Computed properties of Ge4TeF6 (R3)

This crystal was built from Ge4SF6 (R3) by replacing S by Te.

How was it computed?
The geometry is from r2SCAN+rVV10 (VASP, 520 eV cutoff) under symmetry constraints. Single-point runs followed with the hybrid HSE06 (VASP) and GLLB-SC (GPAW). Values from rev-vdW-DF2 (VASP) follow a separate relaxation.

Computing times, on virtual CPUs of a shared Intel Xeon server
Method | k-points | One run
r2SCAN+rVV10 (VASP) | 5×5×5 | not given
rev-vdW-DF2 (VASP) | 5×5×5 | not given
GLLB-SC (GPAW) | 5×5×5 | 1.7 min on 2 CPUs
Hartree-Fock (VASP) | 3×3×3 | not given
HSE06 (VASP) | 3×3×3 | not given
One run is the wall time to compute the 11-atom cell from scratch, at fixed geometry with those k-points, plus any analysis of its bands, orbitals and charges, which differs between methods.

Spin-orbit coupling is left out of the properties listed below, though the crystal holds Te.

Where are the atoms?
The crystal is trigonal, R3 (No. 146, hexagonal axes), with a = 8.651 Å, c = 9.628 Å. Its sites are F 9b (0.3693, 0.3234, 0.237), 9b (0.0415, 0.1966, 0.119); Te 3a (0, 0, 0.433); Ge 3a (0, 0, 0.996), 9b (0.1718, 0.3340, 0.291).

What does the calculation predict?
Property | Method and value
Band gap (eV) | r2SCAN+rVV10 gives 1.57, HSE06 gives 1.96, rev-vdW-DF2 gives 1.54, GLLB-SC gives 2.37
Formation energy (eV/atom) | r2SCAN+rVV10 gives −1.718, rev-vdW-DF2 gives −1.704
Volume per atom (Å³) | r2SCAN+rVV10 gives 18.91, rev-vdW-DF2 gives 19.58
Harmonic-mean electron mass (m_e) | r2SCAN+rVV10 gives 0.745, rev-vdW-DF2 gives 0.898

In r2SCAN+rVV10 the gap is nearly direct; the conduction edge is mainly Ge p. Hartree-Fock typically makes a semiconductor's gap 5.9 eV too wide. Hartree-Fock in the program VASP disagrees on the band gap, giving 7.15 eV. TASK in the program GPAW has no result, as it didn't converge within the allowed steps.